Computed properties of Ru3Pd3Al4Ga2 (C2/m)

Ru3Pd3Al4Ga2 was derived from RuPdGa2 (P4/mmm) by replacing 66.7% of the Ga by Al in an ordered pattern.

We optimised the atoms and lattice with plane-wave r2SCAN in VASP, keeping the symmetry. For comparison we relaxed it with the machine-learned potential PET-OMAD-S.

Computing times, on virtual CPUs of a shared Intel Xeon server
Method | k-points | One run
r2SCAN (VASP) | 8×6×8 | not given
r2SCAN (GPAW) | 8×6×8 | 17 min on 8 CPUs
PET-OMAD-S | n/a | under 1 s on 1 CPU
One run is the wall time to compute the 12-atom cell from scratch, at fixed geometry with those k-points, plus any analysis of its bands, orbitals and charges, which differs between methods.

The density of states is a broadened average over interpolated bands, and can be 20% or more from the value at the Fermi level itself.

The crystal is monoclinic (C2/m). Its primitive cell in extended XYZ format, in Å:
12
Lattice="-3.0425 -3.0425 0 0.0014 -0.0014 -5.9349 6.0872 -3.0447 -0.0021" pbc="T T T"
Al -1.509 -1.534 -4.548
Al 1.513 -1.513 -4.553
Al 1.512 -4.554 -1.388
Al 1.532 -1.532 -1.383
Ga 1.523 -4.566 -4.541
Ga -1.52 -1.522 -1.395
Ru 3.043 -6.086 -0.011
Ru 3.047 -3.047 -5.928
Ru 0.001 -3.043 -0.001
Pd 0.01 -0.01 -2.973
Pd 3.036 -3.036 -2.963
Pd 0.001 -3.044 -2.968

Property | Method and value
Formation energy (eV/atom) | r2SCAN gives −0.782, PET-OMAD-S gives −0.750
Volume per atom (Å³) | r2SCAN gives 13.74, PET-OMAD-S gives 13.57
Bulk modulus (GPa) | PET-OMAD-S gives 178
Density of states within 0.4 eV of E_F (states/eV per atom) | r2SCAN gives 0.22

It has no band gap in r2SCAN, and the states at the Fermi level are mainly Ru d and Pd d.

At 0 K, PET-OMAD-S finds no imaginary vibration in a supercell of 24 atoms.